Relaxed structures from a DFT study of InGaZnO4 (R3m) with Sn on 11.1% of the Zn sites (1.4×10²¹ cm⁻³); crystal with Ga and Zn in separate layers, periodic array of neutral dopants, at the undoped r2SCAN lattice

They can include metastable forms, forms that only their symmetry keeps from distorting, and reference structures, such as a clean host or a free molecule. Many lattices were held, and may come from another functional.

A doped cell (9 Ga, 9 In, 36 O, 1 Sn and 8 Zn atoms), relaxed in r2SCAN on the undoped crystal's lattice:
63
Lattice="-4.966 8.6013 0 9.932 0 0 4.966 -0.9557 -8.5883" pbc="T T T"
Zn 9.931 1.904 -8.575
O 8.274 0.947 -8.032
O 11.591 0.95 -8.034
O 4.966 0.961 -8.037
O 3.197 3.772 -7.99
O 6.754 3.76 -7.981
O 9.935 3.828 -8.029
O 1.649 6.691 -8.03
O 4.964 6.744 -8.02
O 8.282 6.689 -8.03
O 4.971 4.763 -6.199
Ga 8.28 0.949 -6.056
Ga 4.965 0.96 -6.062
Ga 11.584 0.951 -6.057
O 3.308 1.898 -6.066
O 6.624 1.893 -6.059
O 9.932 1.903 -6.109
Ga 9.934 3.816 -6.067
Ga 1.659 6.699 -6.065
Ga 8.273 6.7 -6.065
O 3.319 7.645 -6.085
O 6.613 7.647 -6.09
O 0 7.654 -6.067
Ga 3.281 3.798 -6.009
Ga 6.659 3.794 -6.006
O 1.65 4.786 -6.03
O 8.287 4.787 -6.024
Ga 4.966 6.707 -6.007
O 1.649 0.956 -4.106
O 4.964 0.987 -4.107
O 8.284 0.956 -4.104
O 0.002 3.786 -4.126
O 3.354 3.823 -4.099
O 6.578 3.821 -4.098
O -1.684 6.717 -4.127
O 1.681 6.715 -4.127
O 4.966 6.66 -4.093
In 1.672 4.774 -3.124
In 8.259 4.773 -3.128
In -0.001 7.681 -3.118
In 3.309 1.907 -3.021
In 6.622 1.907 -3.019
In 9.932 1.908 -3.029
In 4.966 4.777 -2.965
In 3.311 7.652 -3.033
In 6.62 7.652 -3.031
O -0.004 5.751 -2.129
O 3.316 -0.004 -1.983
O 6.614 -0.005 -1.983
O 9.931 -0.005 -1.971
O 1.658 2.884 -1.995
O 4.965 2.86 -1.954
O 8.273 2.885 -1.995
O 3.292 5.736 -1.984
O 6.64 5.737 -1.983
Zn -0.001 0.007 -0.006
Zn 3.28 0.023 -0.026
Zn 6.65 0.023 -0.023
Zn 1.671 2.816 -0.037
Zn 8.263 2.821 -0.037
Sn 0.012 5.685 -0.022
Zn 3.364 5.757 -0.032
Zn 6.574 5.758 -0.031
